Relaxed structures: SiC

In SiC, every Si atom was replaced by Ge or Sn. Each began in the structure of SiC, and the atoms and the lattice relaxed within its symmetry.

SiC (P63mc), relaxed in N12 (VASP):
{"group": "P6_3mc", "cell": {"a": 3.045, "c": 9.961}, "sites": [["C", "2a", 0, 0, 0.1875], ["C", "2b", "1/3", "2/3", 0.4381], ["Si", "2a", 0, 0, 0.4999], ["Si", "2b", "1/3", "2/3", 0.25]]}

GeC (P63mc), relaxed in N12 (VASP):
{"group": "P6_3mc", "cell": {"a": 3.204, "c": 10.505}, "sites": [["C", "2a", 0, 0, 0.1874], ["C", "2b", "1/3", "2/3", 0.4381], ["Ge", "2a", 0, 0, 0.0001], ["Ge", "2b", "1/3", "2/3", 0.2499]]}

SnC (P63mc), relaxed in LDA (GPAW):
{"group": "P6_3mc", "cell": {"a": 3.52, "c": 11.512}, "sites": [["C", "2a", 0, 0, 0.1875], ["C", "2b", "1/3", "2/3", 0.4379], ["Sn", "2a", 0, 0, 0.0001], ["Sn", "2b", "1/3", "2/3", 0.2501]]}

SnC (P63mc), relaxed in N12 (VASP):
{"group": "P6_3mc", "cell": {"a": 3.544, "c": 11.583}, "sites": [["C", "2a", 0, 0, 0.1875], ["C", "2b", "1/3", "2/3", 0.438], ["Sn", "2a", 0, 0, 0.5], ["Sn", "2b", "1/3", "2/3", 0.25]]}

GeC (P63mc), held on the lattice of SiC, relaxed in r2SCAN (VASP):
{"group": "P6_3mc", "cell": {"a": 3.077, "c": 10.074}, "sites": [["C", "2a", 0, 0, 0.1873], ["C", "2b", "1/3", "2/3", 0.4379], ["Ge", "2a", 0, 0, 0.0003], ["Ge", "2b", "1/3", "2/3", 0.2501]]}

GeC (P63mc), held on the lattice of SiC, relaxed in LDA (GPAW):
{"group": "P6_3mc", "cell": {"a": 3.065, "c": 10.033}, "sites": [["C", "2a", 0, 0, 0.1873], ["C", "2b", "1/3", "2/3", 0.4379], ["Ge", "2a", 0, 0, 0.0003], ["Ge", "2b", "1/3", "2/3", 0.2501]]}

GeC (P63mc), held on the lattice of SiC, relaxed in N12 (VASP):
{"group": "P6_3mc", "cell": {"a": 3.045, "c": 9.961}, "sites": [["C", "2a", 0, 0, 0.1873], ["C", "2b", "1/3", "2/3", 0.4379], ["Ge", "2a", 0, 0, 0.0002], ["Ge", "2b", "1/3", "2/3", 0.2501]]}
